Crystal record: TaZr3C2N2 (P-6m2)

TaZr3C2N2 was built from TaNb3C2N2 (P-6m2; itself made from NbN by substitution) by replacing Nb by Zr.

Method
Our DFT code relaxed the cell in r2SCAN, with our DFT code's soft PAW datasets, plane waves to 500 eV, Gaussian smearing of 0.1 eV. A copy was also relaxed with PBEsol (our DFT code).

Computing times, on virtual CPUs of a shared AMD EPYC server
Method | k-points | One run
r2SCAN (our DFT code) | 14×14×3 | 36 s on 1 CPU
PBEsol (our DFT code) | 14×14×3 | 23 s on 1 CPU
SCAN (GPAW) | 14×14×3 | not given
MS1 (VASP) | 14×14×3 | not given
HSE06 (our DFT code) | 11×11×3 | 37 s on 4 CPUs
RPA@r2SCAN (VASP) | n/a | not given
One run is the wall time to compute the 8-atom cell from scratch, at fixed geometry with those k-points, plus any analysis of its bands, orbitals and charges, which differs between methods. The RPA's time for a cell covers about twenty starts of its program, on the primitive cell and several k-meshes, which count as one run.

The formation energy's elemental references include diamond-cubic C. The resistivity is only the part that phonons cause in a perfect, ordered crystal, by the Boltzmann equation with harmonic phonons and no thermal expansion. In tests, half of 74 compounds measured 1.1 to 2 times r2SCAN's value, or 1.2 to 2.1 times PBEsol's, in part from their defects. A quarter measured more, carbides often several times as much, and a few about a third less than was computed. Spin-orbit coupling is left out, and can matter with Ta: in tests with Ta, W, Re, Ir and Pt, leaving it out put the resistivity 4 to 36% low. The mean over directions is the inverse of the mean conductivity, and is near a polycrystal's value.

Structure
The crystal is hexagonal (P-6m2). Its primitive cell in extended XYZ format, in Å:
8
Lattice="3.1867 0 0 -1.5934 2.7598 0 0 0 10.9329" pbc="T T T"
C 0 0 9.638
C 0 0 1.295
N 0 0 6.827
N 0 0 4.106
Zr 0 1.84 8.276
Zr 1.593 0.92 5.466
Zr 0 1.84 2.657
Ta 1.593 0.92 0

Stability
At 0 K, r2SCAN finds no imaginary vibration in a supercell of 400 atoms. The RPA's numerical error is about 5 meV per atom in a crystal with a clear gap and 15 in one without, or at times three times that, so it doesn't resolve smaller differences. In RPA@r2SCAN (VASP), at the r2SCAN geometry, this crystal's formation energy from the elements is −1.278 eV/atom.

Properties
Property | Method and value
Formation energy (eV/atom) | r2SCAN gives −1.346, PBEsol gives −1.301
Volume per atom (Å³) | r2SCAN gives 12.02, PBEsol gives 11.76
Resistivity from phonons at 300 K (mean over directions), in μΩ cm | r2SCAN gives 52.9, PBEsol gives 35.2
Bulk modulus (GPa) | PBEsol gives 271

It has no band gap in r2SCAN. It has none in HSE06 either.